Relaxed structures: Ag2HgGeSSe3

In Ag2HgGeSSe3, every Hg atom was replaced by Zn or Cd. Each began in the structure of Ag2HgGeSSe3, and the atoms and the lattice relaxed within its symmetry.

Ag2HgGeSSe3 (Cm), relaxed in PBEsol (GPAW):
{"group": "Cm", "cell": {"a": 8.198, "b": 8.301, "c": 7.138, "beta": 124.66}, "sites": [["Ag", "4b", 0.0085, 0.2323, 0.9983], ["Ge", "2a", 0.4976, 0.5, 0.5158], ["Hg", "2a", 0.4927, 0, 0.5131], ["S", "2a", 0.3843, 0.5, 0.7397], ["Se", "2a", 0.354, 0, 0.7727], ["Se", "4b", 0.3882, 0.271, 0.2675]]}

Ag2HgGeSSe3 (Cm), relaxed in r2SCAN (VASP):
{"group": "Cm", "cell": {"a": 8.262, "b": 8.301, "c": 7.229, "beta": 124.39}, "sites": [["Ag", "4b", 0.0178, 0.2279, 0.9994], ["Ge", "2a", 0.4963, 0.5, 0.5192], ["Hg", "2a", 0.4741, 0, 0.5065], ["S", "2a", 0.3767, 0.5, 0.7285], ["Se", "2a", 0.3472, 0, 0.7734], ["Se", "4b", 0.3961, 0.2737, 0.2733]]}

Ag2ZnGeSSe3 (Cm), relaxed in HSE06 (VASP):
{"group": "Cm", "cell": {"a": 7.831, "b": 7.952, "c": 7.336, "beta": 122.04}, "sites": [["Ag", "4b", 0.4986, 0.2659, 0.0004], ["Ge", "2a", 0.0004, 0, 0.5133], ["S", "2a", 0.371, 0.5, 0.7234], ["Se", "2a", 0.3583, 0, 0.7425], ["Se", "4b", 0.3922, 0.2587, 0.2886], ["Zn", "2a", 0.0108, 0.5, 0.5158]]}

Ag2ZnGeSSe3 (Cm), relaxed in PBEsol (GPAW):
{"group": "Cm", "cell": {"a": 7.779, "b": 7.91, "c": 7.199, "beta": 122.49}, "sites": [["Ag", "4b", 0.4975, 0.268, 0.9995], ["Ge", "2a", 0.0011, 0, 0.5125], ["S", "2a", 0.3704, 0.5, 0.7296], ["Se", "2a", 0.3666, 0, 0.7509], ["Se", "4b", 0.3885, 0.2542, 0.2817], ["Zn", "2a", 0.0119, 0.5, 0.5175]]}
